Relaxed structures: Lu2Si2O7

A uniaxial stress strained Lu2Si2O7 along [110]. Positive strain is tensile. Indices refer to the conventional cell of the ordered crystal (Fd-3m). The atoms and the rest of the lattice relaxed, so that the only stress is the imposed one.

Lu2Si2O7 (Fd-3m), -1% uniaxial strain along [110], relaxed in r2SCAN (VASP):
{"group": "Imma", "cell": {"a": 6.67, "b": 6.758, "c": 9.549}, "sites": [["Lu", "4a", 0, 0, 0], ["Lu", "4d", 0.25, 0.25, 0.75], ["O", "4e", 0, 0.25, 0.1799], ["O", "4e", 0, 0.25, 0.5709], ["O", "4e", 0, 0.25, 0.8764], ["O", "16j", 0.1961, 0.0543, 0.375], ["Si", "4b", 0, 0, 0.5], ["Si", "4c", 0.25, 0.25, 0.25]]}

Lu2Si2O7 (Fd-3m), -1% uniaxial strain along [110], relaxed in PBEsol (VASP):
{"group": "Imma", "cell": {"a": 6.664, "b": 6.752, "c": 9.541}, "sites": [["Lu", "4a", 0, 0, 0], ["Lu", "4d", 0.25, 0.25, 0.75], ["O", "4e", 0, 0.25, 0.179], ["O", "4e", 0, 0.25, 0.5716], ["O", "4e", 0, 0.25, 0.8764], ["O", "16j", 0.1968, 0.0535, 0.375], ["Si", "4b", 0, 0, 0.5], ["Si", "4c", 0.25, 0.25, 0.25]]}

Lu2Si2O7 (Fd-3m), -0.5% uniaxial strain along [110], relaxed in r2SCAN (VASP):
{"group": "Imma", "cell": {"a": 6.703, "b": 6.748, "c": 9.539}, "sites": [["Lu", "4a", 0, 0, 0], ["Lu", "4d", 0.25, 0.25, 0.75], ["O", "4e", 0, 0.25, 0.1796], ["O", "4e", 0, 0.25, 0.5708], ["O", "4e", 0, 0.25, 0.8757], ["O", "16j", 0.1959, 0.0542, 0.375], ["Si", "4b", 0, 0, 0.5], ["Si", "4c", 0.25, 0.25, 0.25]]}

Lu2Si2O7 (Fd-3m), -0.5% uniaxial strain along [110], relaxed in PBEsol (VASP):
{"group": "Imma", "cell": {"a": 6.698, "b": 6.741, "c": 9.529}, "sites": [["Lu", "4a", 0, 0, 0], ["Lu", "4d", 0.25, 0.25, 0.75], ["O", "4e", 0, 0.25, 0.1787], ["O", "4e", 0, 0.25, 0.5716], ["O", "4e", 0, 0.25, 0.8757], ["O", "16j", 0.1967, 0.0535, 0.375], ["Si", "4b", 0, 0, 0.5], ["Si", "4c", 0.25, 0.25, 0.25]]}

Lu2Si2O7 (Fd-3m), +0.5% uniaxial strain along [110], relaxed in r2SCAN (VASP):
{"group": "Imma", "cell": {"a": 6.728, "b": 6.771, "c": 9.518}, "sites": [["Lu", "4a", 0, 0, 0], ["Lu", "4d", 0.25, 0.25, 0.75], ["O", "4e", 0, 0.25, 0.1793], ["O", "4e", 0, 0.25, 0.5711], ["O", "4e", 0, 0.25, 0.8757], ["O", "16j", 0.1958, 0.0544, 0.375], ["Si", "4b", 0, 0, 0.5], ["Si", "4c", 0.25, 0.25, 0.25]]}

Lu2Si2O7 (Fd-3m), +0.5% uniaxial strain along [110], relaxed in PBEsol (VASP):
{"group": "Imma", "cell": {"a": 6.722, "b": 6.765, "c": 9.511}, "sites": [["Lu", "4a", 0, 0, 0], ["Lu", "4d", 0.25, 0.25, 0.75], ["O", "4e", 0, 0.25, 0.1785], ["O", "4e", 0, 0.25, 0.5718], ["O", "4e", 0, 0.25, 0.8757], ["O", "16j", 0.1966, 0.0536, 0.375], ["Si", "4b", 0, 0, 0.5], ["Si", "4c", 0.25, 0.25, 0.25]]}

Lu2Si2O7 (Fd-3m), +1% uniaxial strain along [110], relaxed in r2SCAN (VASP):
{"group": "Imma", "cell": {"a": 6.718, "b": 6.805, "c": 9.508}, "sites": [["Lu", "4a", 0, 0, 0], ["Lu", "4d", 0.25, 0.25, 0.75], ["O", "4e", 0, 0.25, 0.1794], ["O", "4e", 0, 0.25, 0.5714], ["O", "4e", 0, 0.25, 0.8763], ["O", "16j", 0.1958, 0.0546, 0.3751], ["Si", "4b", 0, 0, 0.5], ["Si", "4c", 0.25, 0.25, 0.25]]}

Lu2Si2O7 (Fd-3m), +1% uniaxial strain along [110], relaxed in PBEsol (VASP):
{"group": "Imma", "cell": {"a": 6.712, "b": 6.799, "c": 9.5}, "sites": [["Lu", "4a", 0, 0, 0], ["Lu", "4d", 0.25, 0.25, 0.75], ["O", "4e", 0, 0.25, 0.1786], ["O", "4e", 0, 0.25, 0.5721], ["O", "4e", 0, 0.25, 0.8764], ["O", "16j", 0.1966, 0.0538, 0.375], ["Si", "4b", 0, 0, 0.5], ["Si", "4c", 0.25, 0.25, 0.25]]}

Lu2Si2O7 (Fd-3m), +1% uniaxial strain along [110], other dimensions held, relaxed in r2SCAN (VASP):
{"group": "Imma", "cell": {"a": 6.737, "b": 6.805, "c": 9.528}, "sites": [["Lu", "4a", 0, 0, 0], ["Lu", "4d", 0.25, 0.25, 0.75], ["O", "4e", 0, 0.25, 0.1794], ["O", "4e", 0, 0.25, 0.5713], ["O", "4e", 0, 0.25, 0.876], ["O", "16j", 0.1958, 0.0545, 0.3751], ["Si", "4b", 0, 0, 0.5], ["Si", "4c", 0.25, 0.25, 0.25]]}

Lu2Si2O7 (Fd-3m), +1% uniaxial strain along [110], other dimensions held, relaxed in PBEsol (VASP):
{"group": "Imma", "cell": {"a": 6.732, "b": 6.799, "c": 9.52}, "sites": [["Lu", "4a", 0, 0, 0], ["Lu", "4d", 0.25, 0.25, 0.75], ["O", "4e", 0, 0.25, 0.1785], ["O", "4e", 0, 0.25, 0.572], ["O", "4e", 0, 0.25, 0.876], ["O", "16j", 0.1965, 0.0537, 0.375], ["Si", "4b", 0, 0, 0.5], ["Si", "4c", 0.25, 0.25, 0.25]]}
